Relaxed structures: CdZnSn2O6

In CdZnSn2O6, every Sn atom was replaced by Si or Ge. Each began in the structure of CdZnSn2O6, and the atoms and the lattice relaxed within its symmetry.

CdZnSn2O6 (R3), relaxed in AM05 (Quantum ESPRESSO):
{"group": "R3", "cell": {"a": 5.419, "c": 14.477}, "sites": [["Cd", "3a", 0, 0, 0.3702], ["O", "9b", 0.0239, 0.3559, 0.9116], ["O", "9b", 0.025, 0.6282, 0.419], ["Sn", "3a", 0, 0, 0.1535], ["Sn", "3a", 0, 0, 0.8492], ["Zn", "3a", 0, 0, 0.6353]]}

CdZnSi2O6 (R3), relaxed in AM05 (Quantum ESPRESSO):
{"group": "R3", "cell": {"a": 4.843, "c": 15.368}, "sites": [["Cd", "3a", 0, 0, 0.6357], ["O", "9b", 0.0052, 0.3873, 0.4278], ["O", "9b", 0.0508, 0.7138, 0.8909], ["Si", "3a", 0, 0, 0.1625], ["Si", "3a", 0, 0, 0.8344], ["Zn", "3a", 0, 0, 0.4112]]}

CdZnGe2O6 (R3), relaxed in AM05 (Quantum ESPRESSO):
{"group": "R3", "cell": {"a": 5.075, "c": 14.453}, "sites": [["Cd", "3a", 0, 0, 0.3697], ["Ge", "3a", 0, 0, 0.1589], ["Ge", "3a", 0, 0, 0.8418], ["O", "9b", 0.0131, 0.6096, 0.4263], ["O", "9b", 0.0345, 0.3448, 0.9075], ["Zn", "3a", 0, 0, 0.6282]]}

CdZnGe2O6 (R3), held on the lattice of CdZnSn2O6, relaxed in AM05 (Quantum ESPRESSO):
{"group": "R3", "cell": {"a": 5.419, "c": 14.478}, "sites": [["Cd", "3a", 0, 0, 0.3712], ["Ge", "3a", 0, 0, 0.1616], ["Ge", "3a", 0, 0, 0.8396], ["O", "9b", 0.0082, 0.6194, 0.4353], ["O", "9b", 0.0346, 0.3467, 0.91], ["Zn", "3a", 0, 0, 0.592]]}
